Monoclinic Pb3Hg2Te5 from first principles

The starting structure is that of PbTe (Fm-3m), with 2/5 of the Pb replaced by Hg in one ordered arrangement.

PBEsol: plane-wave DFT (Quantum ESPRESSO), gave the structure
MACE-MPA-0: machine-learned potential, relaxed for itself
r2SCAN: meta-GGA DFT (VASP), at the PBEsol geometry

Computing times, on virtual CPUs of a shared server
Method | k-points | One run
PBEsol (Quantum ESPRESSO) | 8×8×8 | 3.7 min on 16 CPUs
r2SCAN (VASP) | 8×8×8 | not given
MACE-MPA-0 | n/a | under 1 s on 1 CPU
One run is the wall time to compute the 10-atom cell from scratch, at fixed geometry with those k-points, plus any analysis of its bands, orbitals and charges, which differs between methods.

A machine-learned potential finds that this structure, once disturbed, distorts and gains at least 15 meV per atom. The density of states is a broadened average over interpolated bands, and can be 20% or more from the value at the Fermi level itself. The k-mesh alone can make changes of about 3% in the density of states, so its trend here is hardly resolved.

The crystal is monoclinic (C2/m). Its primitive cell in JSON:
{"lattice_angstrom": [[0.0, -4.4558, 0.0], [-3.5472, 2.2279, -6.3662], [7.2653, 2.2279, -6.3638]], "species": ["Te", "Te", "Te", "Te", "Te", "Hg", "Hg", "Pb", "Pb", "Pb"], "fractional": [[0.2914, 0.3794, 0.2035], [0.5, 0.0, 0.0], [0.7086, 0.6206, 0.7965], [0.8892, 0.1851, 0.5933], [0.1108, 0.8149, 0.4067], [0.6918, 0.089, 0.2947], [0.3082, 0.911, 0.7053], [0.9011, 0.6927, 0.1096], [0.0989, 0.3073, 0.8904], [0.5, 0.5, 0.5]]}

At 0 K, MACE-MPA-0 finds it unstable against strain.

Property | Method and value
Formation energy (eV/atom) | PBEsol gives −0.208, MACE-MPA-0 gives −0.245
Volume per atom (Å³) | PBEsol gives 30.67, MACE-MPA-0 gives 33.22
Density of states at E_F (states/eV per atom) | PBEsol gives 0.31, r2SCAN gives 0.24

It has no band gap in PBEsol.